Crystal record: Cr3ZnN (Pm-3m)

Cr3ZnN was modelled from Mn3AgN (Pm-3m) by replacing Mn by Cr, then replacing Ag by Zn.

Structure relaxed by PBEsol in the program VASP. Relaxed separately: the machine-learned potential PET-OMat-S, r2SCAN (our DFT code) and PBE (our DFT code).

Computing times, on virtual CPUs of a shared Intel Xeon (Granite Rapids) server
Method | k-points | One run
PBEsol (VASP) | 8×8×4 | not given
PBE (our DFT code) | 8×8×4 | 17 s on 1 CPU
r2SCAN (our DFT code) | 8×8×4 | 33 s on 1 CPU
HSE03 (our DFT code) | 5×5×2 | 2.1 min on 2 CPUs
PET-OMat-S | n/a | under 1 s on 1 CPU
One run is the wall time to compute the 10-atom cell from scratch, at fixed geometry with those k-points, plus any analysis of its bands, orbitals and charges, which differs between methods.

The properties listed below are for a state with no moment on Cr. The density of states is a broadened average over interpolated bands, and can be 20% or more from the value at the Fermi level itself. A review of the runs doubts the volume per atom, density of states and formation energy from r2SCAN (our DFT code), HSE03 (our DFT code) and PBE (our DFT code), as a missing or small moment may come from starting with too little spin, or none.

The crystal is cubic, Pm-3m (No. 221), with a = 3.770 Å. Its sites are N 1b (1/2, 1/2, 1/2); Cr 3c (0, 1/2, 1/2); Zn 1a (0, 0, 0).

Formation energy (eV/atom): PBEsol gives −0.246, PET-OMat-S gives −0.176, PBE gives −0.146
Volume per atom (Å³): PBEsol gives 10.72, PET-OMat-S gives 11.31, r2SCAN gives 10.85, PBE gives 11.09
Bulk modulus (GPa): PET-OMat-S gives 153
Density of states within 0.4 eV of E_F (states/eV per atom): PBEsol gives 1.07, r2SCAN gives 0.96, PBE gives 1.11

It has no band gap in PBEsol, and the states at the Fermi level are mainly Cr d.

At 0 K, PET-OMat-S finds no imaginary vibration in a supercell of 40 atoms.